Crystal record: ZrCdH3 (Cmcm)

This crystal was derived from ZrCoH3 (Cmcm) by replacing Co by Cd.

PBEsol: plane-wave DFT (VASP), gave the structure
SevenNet-l3i5: machine-learned potential, relaxed for itself

Computing times, on virtual CPUs of a shared server
Method | k-points | One run
PBEsol (VASP) | 10×10×8 | 3.4 min on 2 CPUs
SevenNet-l3i5 | n/a | under 1 s on 1 CPU
One run is the wall time to compute the 10-atom cell from scratch, at fixed geometry with those k-points, plus any analysis of its bands, orbitals and charges, which differs between methods.

An atom moved by 1.3 Å as the cell relaxed, so its bonds may not be those that it was built with. The cell's proportions changed by 32% as it relaxed. A machine-learned potential finds that this structure, once disturbed, distorts and gains at least 75 meV per atom. The density of states is a broadened average over interpolated bands, and can be 20% or more from the value at the Fermi level itself.

The crystal is orthorhombic, Cmcm (No. 63), with a = 3.404 Å, b = 11.992 Å, c = 5.414 Å. Its sites are H 4c (0, 0.4688, 1/4), 8f (0, 0.2273, 0.570); Cd 4c (0, 0.0501, 1/4); Zr 4c (0, 0.3052, 1/4).

Formation energy (eV/atom): PBEsol gives −0.179, SevenNet-l3i5 gives −0.131
Volume per atom (Å³): PBEsol gives 11.05, SevenNet-l3i5 gives 11.79
Bulk modulus (GPa): SevenNet-l3i5 gives 62
Density of states at E_F (states/eV per atom): PBEsol gives 0.25

It has no band gap in PBEsol, and the states at the Fermi level are mainly Zr d.

At 0 K, SevenNet-l3i5 finds no imaginary vibration in a supercell of 80 atoms.